Computed properties of Y2AgSi (Fm-3m)

This crystal was derived from La2AgSi (Fm-3m) by replacing La by Y.

How was it computed?
We optimised the atoms and lattice with plane-wave r2SCAN in VASP, keeping the symmetry. For comparison we relaxed it with the hybrid HSE06 (VASP).

Computing times, on virtual CPUs of a shared Intel Xeon server
Method | k-points | One run
r2SCAN (VASP) | 10×10×10 | not given
MS-PBEl (VASP) | 10×10×10 | not given
rSCAN (GPAW) | 10×10×10 | 3.1 min on 2 CPUs
HSE12s (VASP) | 8×8×8 | not given
HSE06 (VASP) | 8×8×8 | not given
One run is the wall time to compute the 4-atom cell from scratch, at fixed geometry with those k-points, plus any analysis of its bands, orbitals and charges, which differs between methods. HSE06 (VASP) takes its exact exchange from every second k-point along each axis.

The thermal expansion is from quasi-harmonic theory to first order, for the perfect crystal. Against 74 measured crystals, r2SCAN's mean coefficient was typically 10% off, and one time in ten 30% or more. PBEsol's was no worse, at 9% and 21%. The phonons were computed in supercells, with k-meshes of their own and a smearing of 0.3 eV. The learned potential's expansion is only a rough guide: typically 10% off PBEsol's, and at times a third or more. A metal's electrons add a small part, which the learned potential leaves out. The heat capacity is that of harmonic phonons and any free electrons at the static lattice, with the work of expansion. Against 65 measured crystals, the heat capacity in r2SCAN or PBEsol was typically 1.5% off, and one time in ten 5% or more. HSE06 tends to make a metal's bands too wide and its moments too large, so a GGA is often nearer to measurement.

Where are the atoms?
The crystal is cubic (Fm-3m). Its primitive cell in extended XYZ format, in Å:
4
Lattice="0 3.5632 3.5632 3.5632 0 3.5632 3.5632 3.5632 0" pbc="T T T"
Si 3.563 3.563 3.563
Ag 0 0 0
Y 1.782 1.782 1.782
Y 5.345 5.345 5.345

What does the calculation predict?
Property | r2SCAN | HSE06
Formation energy (eV/atom) | −0.503 | −0.507
Volume per atom (Å³) | 22.62 | 22.46
Mean linear thermal expansion coefficient at 300 K (10⁻⁶/K) | 11.8 | n/a
Heat capacity at constant pressure at 300 K (J/(K·mol of atoms)) | 24.9 | n/a

It has no band gap in r2SCAN, and the states at the Fermi level are mainly Y d. It has none in HSE12s or HSE06 either.

What is known of its stability?
At 0 K, r2SCAN finds no imaginary vibration at the zone centre.